Relaxed structures from a DFT study of As on Hf's site in HfSiO4 (I41/amd)

They can include metastable forms and reference structures, such as a clean host or a free molecule. Learned potentials proposed many of the starting structures, and made any amorphous part.

A periodic cell (AsHf41O168Si42, charge -2, atomic moments summing to 0.7 μB), relaxed in r2SCAN:
252
Lattice="-13.1625 0 5.9708 -6.5812 -13.1625 0 3.2906 3.2906 14.927" pbc="T T T"
O -4.436 -8.225 0.426
Si -3.291 -4.936 0.748
O -6.58 -10.376 1.068
O -6.58 -12.784 1.198
O -9.864 -12.738 1.82
O -3.273 -6.138 1.844
O -3.296 -3.714 1.823
Si -6.581 -11.517 2.218
Si -6.581 -4.937 2.22
Hf -3.289 -1.644 2.239
O -1.219 -1.66 2.657
O -5.358 -1.627 2.657
O -7.954 -8.225 2.951
O -5.209 -8.226 2.952
O -11.952 -11.533 3.32
O -7.795 -11.495 3.314
O -7.795 -4.957 3.315
O -5.368 -4.958 3.316
Hf -9.873 -11.507 3.728
Hf -9.874 -4.947 3.731
Hf -3.291 -4.944 3.731
Si -6.579 -1.643 3.729
Si -6.582 -8.226 3.772
O -9.869 -2.865 4.142
O -3.292 -2.862 4.146
O -3.284 -0.427 4.145
O -9.965 -9.466 4.189
O -9.966 -6.987 4.19
O -3.197 -6.986 4.191
O -13.147 -9.447 4.81
O -13.147 -7.007 4.811
O -6.579 -2.863 4.804
O -6.584 -0.431 4.816
O -0.001 -0.427 4.805
O -6.581 -9.446 4.878
O -6.581 -7.007 4.878
Hf -13.163 -11.514 5.223
Hf -6.582 -11.499 5.22
Si -9.898 -8.227 5.233
Hf -6.584 -4.953 5.22
Hf -13.163 -4.937 5.226
Si -9.869 -1.65 5.223
Si -3.289 -1.644 5.222
O -17.655 -11.534 5.622
O -15.23 -11.514 5.644
O -11.095 -11.537 5.645
O -8.657 -11.515 5.635
O -11.095 -4.913 5.65
O -8.659 -4.933 5.638
O -4.505 -4.933 5.638
O -2.065 -4.913 5.651
O -15.192 -8.227 6.268
O -11.095 -8.226 6.339
O -8.671 -8.226 6.307
O -4.491 -8.227 6.309
O -11.083 -1.655 6.304
O -8.653 -1.649 6.303
O -4.506 -1.644 6.302
O -2.072 -1.645 6.302
Si -16.453 -11.516 6.717
Si -9.873 -11.517 6.713
Hf -13.17 -8.226 6.727
Hf -6.583 -8.226 6.719
Si -9.874 -4.931 6.719
Si -3.289 -4.931 6.719
Hf -13.162 -1.642 6.711
Hf -6.582 -1.648 6.71
O -13.157 -10.305 7.132
O -6.583 -10.305 7.15
O -13.158 -6.15 7.136
O -6.59 -6.148 7.146
O -13.165 -3.719 7.131
O -6.589 -3.715 7.125
O -6.585 0.424 7.134
O 0.002 0.425 7.13
O -16.437 -10.314 7.813
O -9.871 -10.304 7.798
O -3.29 -6.151 7.794
O -9.872 -6.146 7.801
O -9.865 -3.717 7.803
O -3.295 -3.712 7.795
O -9.875 0.422 7.791
O -3.287 0.429 7.789
Si -13.163 -11.52 8.21
Hf -16.478 -8.226 8.232
Hf -9.877 -8.225 8.207
Hf -3.288 -8.229 8.21
Si -13.161 -4.932 8.211
Si -6.589 -4.927 8.21
Hf -9.874 -1.643 8.21
Hf -3.29 -1.642 8.212
Si 0.001 1.637 8.214
O -14.368 -8.229 8.616
O -11.939 -8.227 8.645
O -7.804 -8.222 8.623
O -5.366 -8.228 8.625
O -11.94 -1.661 8.629
O -7.8 -1.651 8.619
O -5.369 -1.645 8.619
O -1.211 -1.645 8.619
O -18.53 -11.497 9.286
O -14.374 -11.524 9.293
O -11.944 -11.516 9.288
O -14.372 -4.924 9.297
O -11.943 -4.934 9.29
O -7.801 -4.925 9.295
O -5.368 -4.925 9.275
O -1.217 1.632 9.291
O 1.218 1.639 9.291
Hf -16.453 -11.507 9.7
Hf -9.871 -11.516 9.698
Si -13.168 -8.227 9.707
Si -6.585 -8.228 9.7
Hf -9.868 -4.933 9.709
Hf -3.289 -4.935 9.701
Si -13.162 -1.646 9.7
Si -6.585 -1.644 9.7
Si 0.005 -1.645 9.701
O -9.866 -9.442 10.117
O -9.867 -7.006 10.119
O -3.29 -7.026 10.11
O -9.867 -2.86 10.12
O -3.289 -2.843 10.11
O -9.868 -0.428 10.112
O -3.292 -0.418 10.085
O -16.361 -9.466 10.162
O -6.603 -9.451 10.77
O -13.166 -9.443 10.789
O -13.166 -7.01 10.787
O -6.583 -7.012 10.78
O -13.158 -2.859 10.785
O -6.583 -2.857 10.782
O -6.598 -0.423 10.77
O 0.021 -0.423 10.771
Si -3.289 -8.251 11.186
Si -16.429 -8.226 11.205
Si -9.867 -8.225 11.196
Hf -13.161 -4.933 11.194
Hf -6.564 -4.934 11.2
Si -9.867 -1.641 11.195
Si -3.29 -1.62 11.187
Hf -6.584 1.642 11.195
Hf 0.001 1.643 11.198
O -4.509 -4.935 11.542
O -2.071 -4.936 11.539
O -17.668 -11.525 11.606
O -15.23 -11.54 11.616
O -11.086 -4.935 11.604
O -8.654 -4.935 11.617
O -4.507 1.646 11.606
O -2.077 1.643 11.605
O 2.078 1.65 11.605
O -4.529 -8.319 12.228
O -4.529 -1.552 12.23
O -2.051 -1.55 12.23
O -15.225 -8.226 12.306
O -11.086 -8.227 12.27
O -8.652 -8.222 12.276
O -11.086 -1.638 12.271
O -8.653 -1.644 12.277
Si -3.288 -4.935 12.646
Hf -13.158 -8.226 12.695
Hf -6.57 -8.226 12.688
Si -9.874 -4.936 12.691
Hf -13.159 -1.642 12.682
Hf -6.57 -1.645 12.688
Hf -0.009 -1.647 12.689
Si -9.871 1.636 12.685
Si -3.291 1.644 12.688
O -13.159 -10.3 13.104
O -6.592 -10.304 13.097
O -13.15 -6.149 13.096
O -6.559 -6.149 13.104
O -13.147 -3.716 13.097
O -6.56 -3.722 13.104
O -6.588 0.433 13.097
O 0.012 0.433 13.097
O -3.288 -6.306 13.469
O -3.289 -3.563 13.468
O -16.452 -10.308 13.759
O -9.872 -10.291 13.757
O -9.89 -6.156 13.763
O -9.89 -3.714 13.762
O -9.876 0.423 13.769
O -3.29 0.442 13.778
Hf -9.867 -8.224 14.181
Hf -3.289 -8.201 14.158
Si -13.152 -4.933 14.176
Si -6.582 -4.935 14.201
Hf -9.868 -1.651 14.183
Hf -3.289 -1.669 14.158
Si -6.581 1.644 14.18
Si 0.001 1.646 14.179
O -14.371 -8.227 14.601
O -11.942 -8.223 14.591
O -7.802 -8.222 14.599
O -5.377 -8.242 14.577
O -11.944 -1.647 14.588
O -7.803 -1.649 14.599
O -5.377 -1.63 14.578
O -1.203 -1.629 14.579
O -14.377 -4.933 15.236
O -7.849 -4.935 15.22
O -11.946 -4.935 15.264
O -7.799 1.643 15.258
O -5.366 1.647 15.258
O 1.215 1.641 15.26
O -1.215 1.651 15.259
O -5.441 -4.934 15.351
Si -13.154 -8.228 15.677
Si -6.579 -8.225 15.673
Hf -9.871 -4.937 15.685
As -3.289 -4.932 15.674
Si -6.58 -1.646 15.674
Hf -9.871 1.642 15.67
Hf -3.29 1.641 15.669
O -3.289 -2.789 15.996
O -16.45 -9.455 16.056
O -9.875 -9.441 16.083
O -9.88 -7.013 16.089
O -9.88 -2.858 16.087
O -9.875 -0.429 16.088
O -3.289 -0.381 16.125
O -13.139 -9.451 16.745
O -6.577 -0.423 16.747
O -13.157 -7.012 16.755
O -6.598 -7.023 16.767
O -13.161 -2.859 16.751
O -6.599 -2.848 16.769
Si -9.876 -8.23 17.167
Hf -13.176 -4.936 17.169
Hf -6.559 -4.935 17.189
Si -9.876 -1.644 17.169
Hf -6.576 1.644 17.167
O -11.098 -4.935 17.596
O -8.669 -4.936 17.566
O -8.654 1.644 17.577
O -4.507 1.657 17.582
O -15.213 -8.32 18.201
O -11.09 -8.227 18.249
O -11.093 -1.649 18.247
O -8.661 -1.633 18.247
Hf -13.171 -8.227 18.662
Si -9.868 -4.935 18.661
Si -9.87 1.647 18.66
O -13.188 -6.151 19.078
O -13.188 -3.722 19.076
O -6.572 2.855 19.071
O -9.875 0.422 19.73
O -9.869 2.85 19.749
Si -13.167 -4.936 20.172
O -11.941 -1.65 20.571

A periodic cell (AsHf41O168Si42, atomic moments summing to 0.9 μB), relaxed in r2SCAN:
252
Lattice="-13.1625 0 5.9708 -6.5812 -13.1625 0 3.2906 3.2906 14.927" pbc="T T T"
O -4.513 -8.229 0.408
Si -3.294 -4.938 0.744
O -6.58 -12.671 1.158
O -6.582 -10.228 1.165
O -9.868 -12.732 1.827
O -3.284 -6.149 1.832
O -3.294 -3.721 1.826
Si -6.582 -11.473 2.25
Si -6.581 -4.98 2.249
Hf -3.29 -1.645 2.236
O -5.364 -1.661 2.648
O -1.214 -1.627 2.647
O -7.768 -8.229 2.656
O -5.397 -8.228 2.656
O -11.95 -11.52 3.318
O -7.799 -11.485 3.324
O -7.797 -4.966 3.325
O -5.364 -4.966 3.326
Hf -9.878 -11.518 3.731
Hf -9.876 -4.934 3.732
Hf -3.285 -4.934 3.732
Si -6.581 -1.651 3.727
Si -6.583 -8.227 3.794
O -9.857 -9.438 4.142
O -9.856 -7.014 4.142
O -3.308 -7.015 4.141
O -9.871 -2.864 4.146
O -3.287 -2.861 4.143
O -3.292 -0.428 4.144
O -13.171 -9.44 4.811
O -6.582 -9.448 4.838
O -13.171 -7.01 4.811
O -6.583 -7.005 4.836
O -6.581 -2.865 4.809
O -6.582 -0.432 4.806
O 0 -0.424 4.809
Hf -13.168 -11.517 5.22
Hf -6.582 -11.529 5.238
Si -9.87 -8.225 5.228
Hf -13.166 -4.927 5.224
Hf -6.581 -4.924 5.237
Si -9.87 -1.644 5.222
Si -3.289 -1.645 5.223
O -17.671 -11.511 5.634
O -15.238 -11.517 5.637
O -11.089 -11.508 5.633
O -8.656 -11.517 5.638
O -11.089 -4.94 5.636
O -8.655 -4.934 5.64
O -4.506 -4.931 5.64
O -2.073 -4.941 5.634
O -15.265 -8.225 6.299
O -11.092 -8.224 6.299
O -8.654 -8.226 6.309
O -4.514 -8.227 6.308
O -11.086 -1.638 6.303
O -8.654 -1.644 6.302
O -4.508 -1.646 6.299
O -2.071 -1.644 6.3
Si -16.457 -11.515 6.714
Si -9.874 -11.513 6.715
Hf -13.166 -8.221 6.707
Si -9.874 -4.935 6.718
Si -3.287 -4.936 6.719
Hf -13.161 -1.617 6.713
Hf -6.58 -1.64 6.717
Hf -6.583 -8.226 6.753
O -13.166 -10.294 7.127
O -6.584 -10.305 7.14
O -13.165 -6.145 7.128
O -6.583 -6.148 7.137
O -13.161 -3.705 7.13
O -6.583 -3.716 7.128
O -6.58 0.435 7.125
O 0.003 0.426 7.132
O -16.447 -10.303 7.801
O -9.871 -10.296 7.794
O -9.872 -6.152 7.798
O -3.29 -6.156 7.793
O -9.875 -3.718 7.795
O -3.285 -3.717 7.793
O -9.876 0.432 7.797
O -3.295 0.431 7.788
Si -13.162 -11.511 8.206
Hf -16.429 -8.226 8.206
Hf -9.874 -8.225 8.213
Hf -3.287 -8.228 8.212
Si -13.16 -4.925 8.206
Si -6.583 -4.929 8.213
Hf -9.871 -1.645 8.207
Hf -3.289 -1.645 8.208
Si 0 1.639 8.216
O -14.374 -8.225 8.615
O -11.946 -8.224 8.617
O -7.797 -8.224 8.628
O -5.369 -8.228 8.628
O -11.947 -1.625 8.617
O -7.797 -1.644 8.619
O -5.368 -1.644 8.618
O -1.211 -1.647 8.618
O -18.528 -11.485 9.296
O -14.379 -11.512 9.286
O -11.946 -11.512 9.286
O -14.376 -4.932 9.287
O -11.944 -4.932 9.287
O -7.799 -4.93 9.289
O -5.364 -4.931 9.283
O -1.218 1.639 9.291
O 1.218 1.64 9.291
Hf -16.449 -11.519 9.702
Si -13.158 -8.226 9.7
Si -6.583 -8.228 9.713
Hf -9.867 -4.935 9.705
Hf -3.289 -4.937 9.709
Si -13.161 -1.639 9.698
Si -6.582 -1.643 9.701
Si 0.004 -1.648 9.702
Hf -3.29 1.646 9.7
O -16.47 -9.439 10.112
O -9.872 -9.441 10.114
O -9.87 -7.01 10.117
O -3.289 -7.023 10.108
O -9.873 -2.86 10.112
O -3.289 -2.851 10.108
O -9.871 -0.428 10.115
O -3.291 -0.424 10.095
O -13.163 -9.442 10.778
O -6.591 -9.449 10.782
O -13.163 -7.008 10.776
O -6.583 -7.01 10.788
O -13.161 -2.858 10.774
O -6.582 -2.858 10.783
O -6.591 -0.423 10.774
O 0.011 -0.428 10.777
Si -16.459 -8.227 11.199
Si -9.869 -8.227 11.197
Si -3.291 -8.241 11.186
Hf -13.157 -4.935 11.189
Hf -6.562 -4.934 11.197
Si -9.869 -1.646 11.195
Si -3.29 -1.632 11.185
Hf -6.579 1.644 11.193
Hf 0.001 1.642 11.198
O -17.671 -11.523 11.61
O -15.238 -11.513 11.602
O -11.08 -4.936 11.607
O -8.645 -4.936 11.613
O -4.502 -4.938 11.575
O -2.077 -4.938 11.573
O -4.506 1.638 11.607
O -2.076 1.637 11.608
O 2.077 1.651 11.608
O -4.515 -8.272 12.253
O -15.238 -8.227 12.27
O -11.087 -8.229 12.274
O -8.654 -8.228 12.278
O -11.087 -1.647 12.273
O -8.653 -1.649 12.275
O -4.516 -1.599 12.251
O -2.065 -1.599 12.251
Hf -13.16 -8.228 12.685
Hf -6.575 -8.227 12.691
Si -9.862 -4.94 12.688
Si -3.289 -4.936 12.683
Hf -13.16 -1.65 12.688
Hf -6.574 -1.646 12.687
Hf -0.006 -1.648 12.686
Si -9.87 1.642 12.686
Si -3.291 1.633 12.691
O -13.16 -10.303 13.099
O -6.586 -10.303 13.102
O -13.157 -6.154 13.093
O -6.546 -6.151 13.11
O -13.157 -3.723 13.092
O -6.545 -3.721 13.107
O -6.587 0.429 13.096
O 0.006 0.428 13.1
O -3.289 -6.225 13.636
O -3.289 -3.645 13.63
O -16.454 -10.303 13.762
O -9.872 -10.31 13.769
O -9.866 -6.155 13.77
O -9.866 -3.725 13.771
O -9.867 0.425 13.766
O -3.29 0.423 13.777
Hf -3.29 -8.18 14.149
Hf -9.868 -8.236 14.18
Si -13.157 -4.939 14.174
Si -6.533 -4.936 14.19
Hf -3.29 -1.694 14.15
Hf -9.867 -1.649 14.18
Si -6.581 1.642 14.179
Si 0 1.643 14.18
O -14.374 -8.228 14.588
O -11.944 -8.226 14.589
O -7.796 -8.23 14.595
O -5.363 -8.22 14.593
O -11.943 -1.652 14.59
O -5.363 -1.652 14.591
O -1.217 -1.653 14.59
O -7.795 -1.647 14.594
O -14.374 -4.937 15.248
O -11.941 -4.939 15.253
O -7.771 -4.937 15.259
O -5.361 -4.937 15.337
O -7.796 1.642 15.26
O -5.365 1.635 15.259
O -1.215 1.638 15.262
O 1.216 1.649 15.262
Si -13.159 -8.229 15.671
Si -6.578 -8.226 15.672
Hf -9.876 -4.942 15.667
Si -6.577 -1.648 15.671
Hf -9.871 1.642 15.672
Hf -3.291 1.617 15.669
As -3.293 -4.941 15.969
O -16.451 -9.451 16.068
O -9.872 -9.458 16.086
O -9.87 -7.018 16.085
O -9.87 -2.868 16.087
O -3.291 -2.932 16.091
O -3.289 -0.489 16.087
O -9.872 -0.434 16.086
O -13.153 -9.449 16.745
O -13.161 -7.014 16.753
O -6.591 -7.014 16.76
O -13.16 -2.863 16.753
O -6.589 -2.86 16.759
O -6.578 -0.433 16.755
Si -9.875 -8.237 17.162
Hf -13.182 -4.938 17.162
Hf -6.611 -4.936 17.164
Si -9.874 -1.65 17.166
Hf -6.582 1.645 17.163
O -11.1 -4.938 17.578
O -8.667 -4.938 17.576
O -8.655 1.647 17.579
O -4.505 1.625 17.573
O -15.228 -8.273 18.223
O -11.09 -8.23 18.245
O -11.089 -1.648 18.247
O -8.658 -1.648 18.247
Hf -13.169 -8.228 18.656
Si -9.888 -4.935 18.656
Si -9.871 1.655 18.662
O -13.198 -6.153 19.077
O -13.2 -3.722 19.077
O -6.574 2.859 19.067
O -9.871 0.436 19.74
O -9.871 2.866 19.748
Si -13.214 -4.937 20.158
O -11.947 -1.645 20.565

A periodic cell (AsHf15O64Si16, charge +1), relaxed in r2SCAN:
96
Lattice="6.5812 -6.5812 5.9708 6.5812 6.5812 5.9708 -6.5812 -6.5812 5.9708" pbc="T T T"
O -1.213 -1.647 2.647
O 1.214 -1.647 2.649
Si 0 -1.646 3.732
Hf 3.29 1.646 3.729
O 3.347 -2.862 4.153
O 3.345 -0.43 4.153
O 0 -2.859 4.817
O 0 -0.432 4.815
Hf -0.001 -4.944 5.225
Si 3.386 -1.646 5.225
O -4.512 -4.93 5.637
O -2.076 -4.931 5.635
O 2.077 -4.931 5.634
O 4.511 -4.931 5.636
O 2.077 1.64 5.633
O 4.513 1.637 5.636
O 2.179 -1.647 6.317
O 4.648 -1.645 6.335
Si -3.294 -4.934 6.716
Si 3.294 -4.934 6.717
Hf 0.001 -1.645 6.709
As 6.589 -1.633 6.704
Si 3.293 1.641 6.715
Hf 6.584 4.938 6.727
O 0.001 -6.15 7.121
O 6.58 -6.048 7.117
O 0 -3.711 7.129
O 6.582 -3.58 7.093
O 6.582 0.294 7.099
O 6.581 2.759 7.117
O -3.295 -6.152 7.798
O 3.295 -6.151 7.799
O -3.297 -3.716 7.796
O 3.296 -3.716 7.797
O 3.298 0.424 7.796
O 3.296 2.858 7.798
Hf -3.285 -8.228 8.208
Hf 3.285 -8.227 8.209
Si 0 -4.934 8.2
Si 6.581 -4.838 8.207
Hf 3.291 -1.646 8.235
Si 6.582 1.553 8.211
O -1.21 -8.223 8.627
O 1.212 -8.223 8.626
O -1.213 -1.647 8.614
O 1.211 -1.647 8.612
O 5.371 -1.643 8.597
O 7.777 -1.642 8.582
O -1.211 -4.944 9.288
O 1.211 -4.945 9.287
O 5.365 -4.88 9.279
O 7.797 -4.882 9.279
O 5.365 1.592 9.28
O 7.799 1.593 9.281
Si 0.001 -8.234 9.705
Hf 3.29 -4.934 9.703
Si 0 -1.647 9.702
Si 6.577 -1.645 9.694
Hf 3.287 1.64 9.703
Hf 9.876 1.643 9.699
O 3.238 -9.445 10.122
O 3.241 -7.01 10.123
O 3.288 -2.86 10.12
O 9.87 -2.858 10.118
O 3.29 -0.433 10.12
O 9.869 -0.434 10.118
O 0.001 -9.437 10.807
O 0.002 -7.042 10.83
O 0 -2.86 10.79
O 6.584 -2.855 10.776
O 0 -0.437 10.793
O 6.584 -0.435 10.777
Hf 0.001 -11.522 11.172
Si 3.2 -8.227 11.192
Hf 0.003 -4.934 11.173
Hf 6.58 -4.928 11.193
Si 3.285 -1.647 11.204
Si 9.876 -1.646 11.204
O 2.07 -4.946 11.609
O 4.505 -4.941 11.606
O 1.939 -8.226 12.301
O 4.405 -8.229 12.287
O 2.066 -1.647 12.279
O 4.504 -1.646 12.281
O 8.66 -1.646 12.283
O 11.099 -1.647 12.277
Si 3.288 -4.94 12.689
Hf 6.582 -1.647 12.685
O 6.582 -6.162 13.095
O 6.582 -3.723 13.094
O 3.283 -6.16 13.767
O 3.286 -3.722 13.77
Hf 3.29 -8.228 14.202
Si 6.581 -4.942 14.17
O 5.369 -4.938 15.255
O 7.794 -4.937 15.254

A periodic cell (AsHf41O168Si42, charge -3), relaxed in r2SCAN:
252
Lattice="-13.1625 0 5.9708 -6.5812 -13.1625 0 3.2906 3.2906 14.927" pbc="T T T"
O -4.438 -8.193 0.391
Si -3.29 -4.934 0.746
O -6.581 -10.477 1.057
O -6.581 -12.875 1.249
O -9.869 -12.741 1.828
O -3.273 -6.14 1.838
O -3.299 -3.718 1.83
Si -6.583 -11.572 2.219
Si -6.577 -4.966 2.184
Hf -3.286 -1.65 2.247
O -1.225 -1.706 2.676
O -5.358 -1.625 2.662
O -7.948 -8.215 2.923
O -5.225 -8.21 2.921
O -11.95 -11.535 3.321
O -7.796 -11.528 3.324
O -7.79 -4.998 3.283
O -5.368 -4.998 3.29
Hf -9.868 -11.512 3.732
Si -6.586 -8.235 3.747
Hf -9.868 -4.958 3.723
Hf -3.293 -4.953 3.743
Si -6.578 -1.655 3.735
O -9.862 -2.879 4.143
O -9.957 -9.471 4.187
O -9.964 -6.994 4.187
O -3.204 -6.99 4.191
O -3.304 -2.871 4.154
O -3.284 -0.436 4.152
O -13.146 -9.455 4.808
O -13.143 -7.018 4.814
O -6.579 -2.884 4.797
O -6.582 -0.444 4.822
O -0.003 -0.443 4.808
O -6.582 -9.457 4.858
O -6.584 -7.019 4.872
Hf -13.164 -11.522 5.226
Hf -6.586 -11.508 5.212
Si -9.897 -8.233 5.232
Hf -13.16 -4.956 5.23
Hf -6.572 -4.973 5.217
Si -9.864 -1.664 5.223
Si -3.291 -1.653 5.233
O -17.644 -11.569 5.615
O -11.097 -11.542 5.644
O -8.659 -11.52 5.638
O -11.087 -4.924 5.65
O -8.649 -4.941 5.633
O -4.504 -4.938 5.648
O -15.224 -11.52 5.654
O -2.073 -4.916 5.669
O -15.19 -8.233 6.272
O -11.096 -8.234 6.338
O -8.67 -8.232 6.305
O -4.496 -8.23 6.311
O -11.078 -1.676 6.306
O -8.648 -1.66 6.302
O -4.51 -1.65 6.307
O -2.074 -1.653 6.309
Si -16.455 -11.526 6.718
Si -9.876 -11.524 6.714
Hf -13.171 -8.237 6.729
Hf -6.582 -8.231 6.708
Si -9.864 -4.94 6.718
Hf -13.162 -1.676 6.716
Hf -6.577 -1.66 6.719
Si -3.295 -4.932 6.752
O -13.152 -10.313 7.133
O -6.591 -10.307 7.142
O -13.157 -6.168 7.146
O -13.162 -3.744 7.136
O -6.57 -3.725 7.134
O -6.59 0.415 7.139
O 0.005 0.423 7.13
O -6.573 -6.152 7.153
O -16.458 -10.317 7.806
O -9.875 -10.311 7.799
O -9.865 -6.155 7.798
O -3.296 -6.156 7.819
O -9.857 -3.727 7.802
O -3.302 -3.712 7.826
O -9.874 0.414 7.795
O -3.292 0.422 7.786
Si -13.167 -11.526 8.212
Hf -16.514 -8.228 8.226
Hf -9.877 -8.233 8.209
Hf -3.293 -8.219 8.224
Si -13.158 -4.951 8.222
Si -6.569 -4.933 8.226
Hf -9.876 -1.654 8.211
Hf -3.292 -1.653 8.246
Si -0.002 1.638 8.211
O -14.38 -8.235 8.617
O -11.946 -8.231 8.648
O -7.805 -8.219 8.62
O -5.371 -8.234 8.626
O -11.935 -1.705 8.645
O -7.805 -1.671 8.618
O -5.377 -1.639 8.625
O -1.207 -1.637 8.626
O -18.534 -11.529 9.296
O -14.385 -11.511 9.286
O -11.951 -11.523 9.291
O -14.373 -4.933 9.306
O -11.94 -4.945 9.298
O -7.791 -4.927 9.297
O -5.358 -4.93 9.312
O -1.219 1.624 9.287
O 1.218 1.654 9.283
Hf -16.463 -11.507 9.702
Si -13.179 -8.229 9.707
Si -6.59 -8.228 9.701
Hf -9.854 -4.939 9.711
Si -13.162 -1.668 9.709
Si -6.593 -1.64 9.703
Si 0.01 -1.637 9.704
Hf -3.292 1.622 9.7
Hf -3.294 -4.94 9.831
O -9.87 -9.444 10.116
O -9.869 -7.009 10.117
O -3.293 -7.038 10.139
O -9.864 -2.864 10.125
O -9.872 -0.432 10.112
O -3.293 -0.434 10.071
O -16.382 -9.466 10.16
O -3.291 -2.837 10.154
O -6.625 -9.457 10.763
O -13.175 -9.442 10.79
O -13.174 -7.011 10.791
O -6.581 -7.016 10.785
O -13.158 -2.874 10.803
O -6.562 -2.843 10.794
O -6.658 -0.405 10.752
O 0.077 -0.405 10.755
Hf -13.175 -11.515 11.195
Si -3.293 -8.271 11.204
Si -16.435 -8.229 11.208
Si -9.871 -8.227 11.195
Hf -13.171 -4.94 11.215
Hf -6.527 -4.934 11.222
Si -9.87 -1.642 11.198
Si -3.291 -1.619 11.245
Hf 0.004 1.649 11.195
O -17.674 -11.529 11.609
O -15.24 -11.53 11.611
O -4.513 -4.955 11.645
O -2.074 -4.954 11.644
O -11.092 -4.935 11.611
O -8.655 -4.934 11.617
O 2.082 1.649 11.604
O -4.514 1.67 11.607
O -2.079 1.661 11.603
O -4.552 -8.398 12.212
O -4.578 -1.307 12.194
O -2.003 -1.31 12.195
O -15.229 -8.227 12.307
O -11.094 -8.215 12.266
O -8.658 -8.215 12.277
O -11.091 -1.641 12.271
O -8.659 -1.638 12.281
Hf -13.166 -8.22 12.699
Hf -6.567 -8.227 12.686
Si -9.874 -4.93 12.691
Hf -13.166 -1.647 12.692
Hf -6.565 -1.623 12.681
Hf -0.014 -1.625 12.684
Si -9.876 1.641 12.685
Si -3.295 1.691 12.681
Si -3.292 -4.855 12.875
O -3.295 -3.194 13.012
O -13.16 -10.287 13.111
O -6.607 -10.302 13.099
O -13.17 -6.147 13.117
O -6.586 -6.15 13.111
O -13.169 -3.72 13.119
O -6.58 -3.707 13.104
O 0.04 0.446 13.098
O -6.618 0.452 13.096
O -3.293 -6.449 13.383
O -16.452 -10.305 13.757
O -9.877 -10.251 13.752
O -9.899 -6.147 13.767
O -9.894 -3.709 13.763
O -9.878 0.427 13.769
O -3.29 0.516 13.801
Hf -3.287 -1.551 14.115
Hf -9.87 -8.204 14.183
Hf -3.293 -8.232 14.177
Si -13.177 -4.933 14.203
Si -6.611 -4.925 14.191
Hf -9.869 -1.649 14.183
Si -6.588 1.656 14.184
Si 0.003 1.652 14.185
O -5.394 -8.272 14.571
O -14.373 -8.228 14.609
O -11.945 -8.211 14.594
O -7.815 -8.218 14.61
O -11.941 -1.659 14.587
O -7.806 -1.641 14.601
O -5.379 -1.608 14.567
O -1.198 -1.606 14.571
O -7.863 -4.935 15.224
O -14.394 -4.936 15.281
O -11.96 -4.931 15.275
O -5.449 -4.905 15.314
O -5.367 1.649 15.257
O 1.213 1.634 15.27
O -7.801 1.65 15.265
O -1.216 1.657 15.262
As -3.291 -4.815 15.384
Si -13.155 -8.227 15.683
Si -6.584 -8.231 15.674
Hf -9.886 -4.932 15.693
Si -6.578 -1.641 15.666
Hf -9.876 1.649 15.67
Hf -3.289 1.661 15.681
O -3.286 -2.773 15.89
O -16.451 -9.46 16.048
O -9.881 -9.436 16.09
O -9.888 -7.008 16.099
O -9.881 -2.856 16.089
O -9.874 -0.428 16.09
O -3.285 -0.375 16.131
O -13.118 -9.458 16.741
O -6.572 -0.423 16.746
O -13.163 -7.017 16.767
O -6.588 -7.025 16.764
O -13.184 -2.844 16.763
O -6.597 -2.848 16.757
Si -9.88 -8.226 17.174
Hf -13.218 -4.935 17.197
Hf -6.532 -4.939 17.176
Si -9.873 -1.643 17.171
Hf -6.576 1.644 17.169
O -11.103 -4.933 17.599
O -8.665 -4.938 17.568
O -8.65 1.63 17.583
O -4.505 1.656 17.585
O -15.196 -8.4 18.184
O -8.653 -1.644 18.244
O -11.091 -8.234 18.258
O -11.086 -1.655 18.252
Hf -13.183 -8.235 18.665
Si -9.869 -4.943 18.658
Si -9.869 1.628 18.662
O -13.17 -6.157 19.088
O -13.175 -3.709 19.077
O -6.561 2.84 19.07
O -9.873 0.394 19.724
O -9.869 2.812 19.766
Si -13.149 -4.928 20.163
O -11.934 -1.649 20.577
